Relaxed structures: YSn3

Films of YSn3 with (111) faces were cut to different thicknesses. Each has the bulk's composition, and bare surfaces. The in-plane lattice was held at the bulk's, and all atoms relaxed.

The (111) surface of YSn3 (Pm-3m), 5.4 Å film, relaxed in r2SCAN (VASP):
8
Lattice="6.6432 0 0 -3.3216 5.7532 0 0 0 15.6773" pbc="T T F"
Sn 1.645 0.95 6.456
Sn 4.999 0.95 6.456
Sn 3.322 3.854 6.456
Y 0 3.835 6.582
Y 3.322 1.918 9.095
Sn 0 1.899 9.221
Sn -1.677 4.804 9.221
Sn 1.677 4.804 9.221

The (111) surface of YSn3 (Pm-3m), 5.4 Å film, relaxed in LDA (CP2K):
8
Lattice="6.502 0 0 -3.251 5.6309 0 0 0 15.6773" pbc="T T F"
Sn 1.613 0.931 6.47
Sn 4.889 0.931 6.47
Sn 3.251 3.768 6.47
Y 0 3.754 6.609
Y 3.251 1.877 9.068
Sn 0 1.863 9.207
Sn -1.638 4.699 9.207
Sn 1.638 4.699 9.207

The (111) surface of YSn3 (Pm-3m), 8.0 Å film, relaxed in r2SCAN (VASP):
12
Lattice="6.6432 0 0 -3.3216 5.7532 0 0 0 18.3546" pbc="T T F"
Sn 1.731 0.999 6.351
Sn 4.912 0.999 6.351
Sn 3.322 3.754 6.351
Y 0 3.835 6.698
Sn 0 1.918 9.177
Y 3.322 1.918 9.177
Sn -1.661 4.794 9.177
Sn 1.661 4.794 9.177
Y 0 0 11.656
Sn 3.322 0.081 12.004
Sn 1.731 2.836 12.004
Sn 4.912 2.836 12.004

The (111) surface of YSn3 (Pm-3m), 8.0 Å film, relaxed in PBEsol (VASP):
12
Lattice="6.5689 0 0 -3.2845 5.6888 0 0 0 18.3546" pbc="T T F"
Sn 1.675 0.967 6.399
Sn 4.894 0.967 6.399
Sn 3.284 3.754 6.399
Y 0 3.793 6.723
Sn 0 1.896 9.177
Y 3.284 1.896 9.177
Sn -1.642 4.741 9.177
Sn 1.642 4.741 9.177
Y 0 0 11.632
Sn 3.284 0.038 11.956
Sn 1.675 2.825 11.956
Sn 4.894 2.825 11.956

The (111) surface of YSn3 (Pm-3m), 8.0 Å film, relaxed in LDA (CP2K):
12
Lattice="6.502 0 0 -3.251 5.6309 0 0 0 18.3546" pbc="T T F"
Sn 1.658 0.957 6.419
Sn 4.844 0.957 6.419
Sn 3.251 3.716 6.419
Y 0 3.754 6.756
Sn 0 1.877 9.177
Y 3.251 1.877 9.177
Sn -1.625 4.692 9.177
Sn 1.625 4.692 9.177
Y 0 0 11.598
Sn 3.251 0.038 11.936
Sn 1.658 2.797 11.936
Sn 4.844 2.797 11.936

The (111) surface of YSn3 (Pm-3m), 10.7 Å film, relaxed in r2SCAN (VASP):
16
Lattice="6.6432 0 0 -3.3216 5.7532 0 0 0 21.032" pbc="T T F"
Sn 1.728 0.997 6.401
Sn 4.916 0.997 6.401
Sn 3.322 3.758 6.401
Y 0 3.835 6.708
Sn 0 1.861 9.104
Sn -1.71 4.823 9.104
Sn 1.71 4.823 9.104
Y 3.322 1.918 9.313
Y 0 0 11.719
Sn 3.322 0.057 11.928
Sn 1.71 2.848 11.928
Sn 4.933 2.848 11.928
Y 0 3.835 14.324
Sn 1.594 0.92 14.631
Sn 5.049 0.92 14.631
Sn 3.322 3.913 14.631

The (111) surface of YSn3 (Pm-3m), 10.7 Å film, relaxed in LDA (CP2K):
16
Lattice="6.502 0 0 -3.251 5.6309 0 0 0 21.032" pbc="T T F"
Sn 1.672 0.966 6.477
Sn 4.829 0.966 6.477
Sn 3.251 3.7 6.477
Y 0 3.754 6.792
Sn 0 1.833 9.151
Sn -1.664 4.714 9.151
Sn 1.664 4.714 9.151
Y 3.251 1.877 9.324
Y 0 0 11.708
Sn 3.251 0.044 11.881
Sn 1.664 2.793 11.881
Sn 4.838 2.793 11.881
Y 0 3.754 14.24
Sn 1.579 0.911 14.555
Sn 4.923 0.911 14.555
Sn 3.251 3.808 14.555

The (111) surface of YSn3 (Pm-3m), 13.4 Å film, relaxed in r2SCAN (VASP):
20
Lattice="6.6432 0 0 -3.3216 5.7532 0 0 0 23.7093" pbc="T T F"
Sn 1.773 1.024 6.355
Sn 4.87 1.024 6.355
Sn 3.322 3.706 6.355
Y 0 3.835 6.705
Sn 0 1.853 9.126
Sn -1.717 4.827 9.126
Sn 1.717 4.827 9.126
Y 3.322 1.918 9.31
Y 0 0 11.855
Sn 3.322 0 11.855
Sn -1.661 2.877 11.855
Sn 1.661 2.877 11.855
Y 0 3.835 14.399
Sn 1.604 0.926 14.583
Sn 5.039 0.926 14.583
Sn 3.322 3.901 14.583
Y 3.322 1.918 17.004
Sn 0 2.047 17.354
Sn -1.549 4.729 17.354
Sn 1.549 4.729 17.354

The (111) surface of YSn3 (Pm-3m), 13.4 Å film, relaxed in LDA (CP2K):
20
Lattice="6.502 0 0 -3.251 5.6309 0 0 0 23.7093" pbc="T T F"
Sn 1.702 0.983 6.478
Sn 4.799 0.983 6.478
Sn 3.251 3.665 6.478
Y 0 3.754 6.818
Sn 0 1.822 9.19
Sn -1.673 4.72 9.19
Sn 1.673 4.72 9.19
Y 3.251 1.877 9.356
Y 0 0 11.855
Sn 3.251 0 11.855
Sn -1.625 2.815 11.855
Sn 1.625 2.815 11.855
Y 0 3.754 14.354
Sn 1.578 0.911 14.52
Sn 4.924 0.911 14.52
Sn 3.251 3.809 14.52
Y 3.251 1.877 16.891
Sn 0 1.966 17.231
Sn -1.548 4.648 17.231
Sn 1.548 4.648 17.231
